Relaxed structures: AgCrSeTe

Films of AgCrSeTe with (11-20) faces were cut to different thicknesses. Each has the bulk's composition, and bare surfaces. Indices refer to the conventional cell of the ordered crystal (R3m). The in-plane lattice was held at the bulk's, and all atoms relaxed.

AgCrSeTe (R3m), spin-polarized, relaxed in LDA (GPAW):
{"group": "R3m", "cell": {"a": 3.766, "c": 20.955}, "sites": [["Ag", "3a", 0, 0, 0.8553], ["Cr", "3a", 0, 0, 0.9939], ["Se", "3a", 0, 0, 0.2643], ["Te", "3a", 0, 0, 0.7308]]}

The (11-20) surface of AgCrSeTe (R3m), 3.8 Å film, spin-polarized, relaxed in LDA (GPAW):
8
Lattice="7.316 -0.0129 0 -1.9268 6.2304 0 0 0 14.8799" pbc="T T F"
Se 4.45 4.297 6.237
Te 0.945 1.92 6.38
Ag 3.414 2.199 7.355
Cr 6.166 3.041 7.374
Ag 2.451 5.314 7.525
Cr 5.203 6.157 7.506
Te -0.018 5.035 8.5
Se 5.413 1.182 8.643

The (11-20) surface of AgCrSeTe (R3m), 5.6 Å film, spin-polarized, relaxed in LDA (GPAW):
12
Lattice="7.316 -0.0129 0 -1.9268 6.2304 0 0 0 16.7598" pbc="T T F"
Te 0.862 1.467 6.393
Se 4.553 4.698 6.378
Ag 3.194 2.574 6.925
Cr 6.162 3.003 6.873
Se 5.161 1.386 8.38
Te 0.168 4.659 8.38
Ag 2.789 4.939 8.38
Cr 5.339 6.136 8.38
Ag 3.194 2.574 9.835
Cr 6.162 3.003 9.887
Te 0.862 1.467 10.367
Se 4.553 4.698 10.382

The (11-20) surface of AgCrSeTe (R3m), 7.5 Å film, spin-polarized, relaxed in LDA (GPAW):
16
Lattice="7.316 -0.0129 0 -1.9268 6.2304 0 0 0 18.6398" pbc="T T F"
Te 0.876 1.545 6.439
Se 4.423 4.689 6.375
Cr 6.132 3.088 6.83
Ag 3.19 2.554 7.258
Ag 2.628 5.136 8.277
Cr 5.338 6.083 8.267
Se 5.343 1.519 8.429
Te 0.094 4.531 8.498
Te 1.057 1.416 10.141
Se 4.38 4.634 10.211
Ag 3.591 2.02 10.362
Cr 6.301 2.968 10.373
Ag 2.226 5.669 11.382
Cr 5.168 6.204 11.81
Te -0.087 4.66 12.2
Se 5.386 1.574 12.265
